Relaxed structures: Hf3N2O3

Hydrostatic pressure was applied to Hf3N2O3. The atoms and the lattice relaxed at each pressure.

Hf3N2O3 (Cmcm), relaxed in PBE (VASP):
{"group": "Cmcm", "cell": {"a": 4.044, "b": 10.54, "c": 10.565}, "sites": [["Hf", "4c", 0, 0.1919, 0.25], ["Hf", "8f", 0, 0.144, 0.5567], ["N", "8f", 0, 0.3006, 0.0789], ["O", "4c", 0, 0.2483, 0.75], ["O", "8f", 0, 0.0435, 0.116]]}

Hf3N2O3 (Cmcm), at 2 GPa, relaxed in PBE (VASP):
{"group": "Cmcm", "cell": {"a": 4.033, "b": 10.5, "c": 10.522}, "sites": [["Hf", "4c", 0, 0.1921, 0.25], ["Hf", "8f", 0, 0.1439, 0.5569], ["N", "8f", 0, 0.3012, 0.0788], ["O", "4c", 0, 0.2481, 0.75], ["O", "8f", 0, 0.0435, 0.1164]]}

Hf3N2O3 (Cmcm), at 4 GPa, relaxed in PBE (VASP):
{"group": "Cmcm", "cell": {"a": 4.022, "b": 10.461, "c": 10.48}, "sites": [["Hf", "4c", 0, 0.1924, 0.25], ["Hf", "8f", 0, 0.1438, 0.5572], ["N", "8f", 0, 0.3018, 0.0786], ["O", "4c", 0, 0.2478, 0.75], ["O", "8f", 0, 0.0435, 0.1167]]}

Hf3N2O3 (Cmcm), at 6 GPa, relaxed in PBE (VASP):
{"group": "Cmcm", "cell": {"a": 4.013, "b": 10.424, "c": 10.441}, "sites": [["Hf", "4c", 0, 0.1927, 0.25], ["Hf", "8f", 0, 0.1437, 0.5574], ["N", "8f", 0, 0.3023, 0.0785], ["O", "4c", 0, 0.2476, 0.75], ["O", "8f", 0, 0.0436, 0.117]]}

Hf3N2O3 (Cmcm), at 8 GPa, relaxed in PBE (VASP):
{"group": "Cmcm", "cell": {"a": 4.003, "b": 10.388, "c": 10.403}, "sites": [["Hf", "4c", 0, 0.1931, 0.25], ["Hf", "8f", 0, 0.1436, 0.5575], ["N", "8f", 0, 0.3028, 0.0783], ["O", "4c", 0, 0.2474, 0.75], ["O", "8f", 0, 0.0436, 0.1174]]}
